Relaxed structures: Rb2NiBr5

In Rb2NiBr5, every Ni atom was replaced by V or Fe. Each began in the structure of Rb2NiBr5, and the atoms and the lattice relaxed within its symmetry.

Rb2NiBr5 (I4mm), spin-polarized, relaxed in PBE0-1/3 (VASP):
{"group": "I4mm", "cell": {"a": 7.598, "c": 9.827}, "sites": [["Br", "2a", 0, 0, 0.032], ["Br", "8c", 0.2199, 0.2199, 0.7459], ["Ni", "2a", 0, 0, 0.7832], ["Rb", "4b", 0, 0.5, 0.4997]]}

Rb2VBr5 (I4mm), spin-polarized, unstable to distortion according to a learned potential, relaxed in PBEsol (VASP):
{"group": "I4mm", "cell": {"a": 7.727, "c": 9.362}, "sites": [["Br", "2a", 0, 0, 0.0405], ["Br", "8c", 0.2239, 0.2239, 0.7435], ["Rb", "4b", 0, 0.5, 0.496], ["V", "2a", 0, 0, 0.7915]]}

Rb2FeBr5 (I4mm), spin-polarized, not the ground state, relaxed in PBEsol (VASP):
{"group": "I4mm", "cell": {"a": 7.71, "c": 9.421}, "sites": [["Br", "2a", 0, 0, 0.0433], ["Br", "8c", 0.2233, 0.2233, 0.7416], ["Fe", "2a", 0, 0, 0.798], ["Rb", "4b", 0, 0.5, 0.4951]]}

Rb2FeBr5 (I4mm), spin-polarized, not the ground state, relaxed in PBE0-1/3 (VASP):
{"group": "I4mm", "cell": {"a": 7.875, "c": 9.707}, "sites": [["Br", "2a", 0, 0, 0.036], ["Br", "8c", 0.2196, 0.2196, 0.7424], ["Fe", "2a", 0, 0, 0.795], ["Rb", "4b", 0, 0.5, 0.4986]]}
